Relaxed structures: Bi2Ru2O7

Biaxial strain was applied to Bi2Ru2O7 in the (110) plane. Positive strain is tensile. Indices refer to the conventional cell of the ordered crystal (Fd-3m). The atoms and the rest of the lattice relaxed, so that the only stress is the imposed one.

Bi2Ru2O7 (Fd-3m), relaxed in r2SCAN (VASP):
{"group": "Fd-3m", "origin": 2, "cell": {"a": 10.295}, "sites": [["Bi", "16c", 0, 0, 0], ["O", "8a", 0.125, 0.125, 0.125], ["O", "48f", 0.0784, 0.375, 0.875], ["Ru", "16d", 0, 0, 0.5]]}

Bi2Ru2O7 (Fd-3m), relaxed in LDA (GPAW):
{"group": "Fd-3m", "origin": 2, "cell": {"a": 10.135}, "sites": [["Bi", "16c", 0, 0, 0], ["O", "8a", 0.125, 0.125, 0.125], ["O", "48f", 0.0774, 0.375, 0.875], ["Ru", "16d", 0, 0, 0.5]]}

Bi2Ru2O7 (Fd-3m), -0.5% biaxial strain in the (110) plane, relaxed in r2SCAN (VASP):
{"group": "Imma", "cell": {"a": 7.243, "b": 7.307, "c": 10.243}, "sites": [["Bi", "4a", 0, 0, 0], ["Bi", "4d", 0.25, 0.25, 0.75], ["O", "4e", 0, 0.25, 0.1709], ["O", "4e", 0, 0.25, 0.5781], ["O", "4e", 0, 0.25, 0.876], ["O", "16j", 0.2038, 0.0464, 0.3748], ["Ru", "4b", 0, 0, 0.5], ["Ru", "4c", 0.25, 0.25, 0.25]]}

Bi2Ru2O7 (Fd-3m), -0.5% biaxial strain in the (110) plane, relaxed in LDA (GPAW):
{"group": "Imma", "cell": {"a": 7.13, "b": 7.195, "c": 10.084}, "sites": [["Bi", "4a", 0, 0, 0], ["Bi", "4d", 0.25, 0.25, 0.75], ["O", "4e", 0, 0.25, 0.1716], ["O", "4e", 0, 0.25, 0.577], ["O", "4e", 0, 0.25, 0.876], ["O", "16j", 0.2028, 0.0473, 0.3747], ["Ru", "4b", 0, 0, 0.5], ["Ru", "4c", 0.25, 0.25, 0.25]]}

Bi2Ru2O7 (Fd-3m), -1% biaxial strain in the (110) plane, relaxed in r2SCAN (VASP):
{"group": "Imma", "cell": {"a": 7.207, "b": 7.336, "c": 10.192}, "sites": [["Bi", "4a", 0, 0, 0], ["Bi", "4d", 0.25, 0.25, 0.75], ["O", "4e", 0, 0.25, 0.17], ["O", "4e", 0, 0.25, 0.5778], ["O", "4e", 0, 0.25, 0.8769], ["O", "16j", 0.2041, 0.0462, 0.3745], ["Ru", "4b", 0, 0, 0.5], ["Ru", "4c", 0.25, 0.25, 0.25]]}

Bi2Ru2O7 (Fd-3m), -1% biaxial strain in the (110) plane, relaxed in LDA (GPAW):
{"group": "Imma", "cell": {"a": 7.094, "b": 7.221, "c": 10.033}, "sites": [["Bi", "4a", 0, 0, 0], ["Bi", "4d", 0.25, 0.25, 0.75], ["O", "4e", 0, 0.25, 0.171], ["O", "4e", 0, 0.25, 0.5767], ["O", "4e", 0, 0.25, 0.877], ["O", "16j", 0.2032, 0.0471, 0.3745], ["Ru", "4b", 0, 0, 0.5], ["Ru", "4c", 0.25, 0.25, 0.25]]}

Bi2Ru2O7 (Fd-3m), -1.5% biaxial strain in the (110) plane, relaxed in r2SCAN (VASP):
{"group": "Imma", "cell": {"a": 7.17, "b": 7.364, "c": 10.14}, "sites": [["Bi", "4a", 0, 0, 0], ["Bi", "4d", 0.25, 0.25, 0.75], ["O", "4e", 0, 0.25, 0.1692], ["O", "4e", 0, 0.25, 0.5774], ["O", "4e", 0, 0.25, 0.8779], ["O", "16j", 0.2045, 0.046, 0.3742], ["Ru", "4b", 0, 0, 0.5], ["Ru", "4c", 0.25, 0.25, 0.25]]}

Bi2Ru2O7 (Fd-3m), -1.5% biaxial strain in the (110) plane, relaxed in LDA (GPAW):
{"group": "Imma", "cell": {"a": 7.059, "b": 7.249, "c": 9.982}, "sites": [["Bi", "4a", 0, 0, 0], ["Bi", "4d", 0.25, 0.25, 0.75], ["O", "4e", 0, 0.25, 0.17], ["O", "4e", 0, 0.25, 0.5763], ["O", "4e", 0, 0.25, 0.8781], ["O", "16j", 0.2036, 0.0469, 0.3742], ["Ru", "4b", 0, 0, 0.5], ["Ru", "4c", 0.25, 0.25, 0.25]]}

Bi2Ru2O7 (Fd-3m), -1.5% biaxial strain in the (110) plane, other dimensions held, relaxed in r2SCAN (VASP):
{"group": "Imma", "cell": {"a": 7.17, "b": 7.279, "c": 10.14}, "sites": [["Bi", "4a", 0, 0, 0], ["Bi", "4d", 0.25, 0.25, 0.75], ["O", "4e", 0, 0.25, 0.1692], ["O", "4e", 0, 0.25, 0.5786], ["O", "4e", 0, 0.25, 0.8767], ["O", "16j", 0.2049, 0.0453, 0.3745], ["Ru", "4b", 0, 0, 0.5], ["Ru", "4c", 0.25, 0.25, 0.25]]}

Bi2Ru2O7 (Fd-3m), -1.5% biaxial strain in the (110) plane, other dimensions held, relaxed in LDA (GPAW):
{"group": "Imma", "cell": {"a": 7.059, "b": 7.166, "c": 9.982}, "sites": [["Bi", "4a", 0, 0, 0], ["Bi", "4d", 0.25, 0.25, 0.75], ["O", "4e", 0, 0.25, 0.1702], ["O", "4e", 0, 0.25, 0.5775], ["O", "4e", 0, 0.25, 0.8768], ["O", "16j", 0.2039, 0.0462, 0.3745], ["Ru", "4b", 0, 0, 0.5], ["Ru", "4c", 0.25, 0.25, 0.25]]}
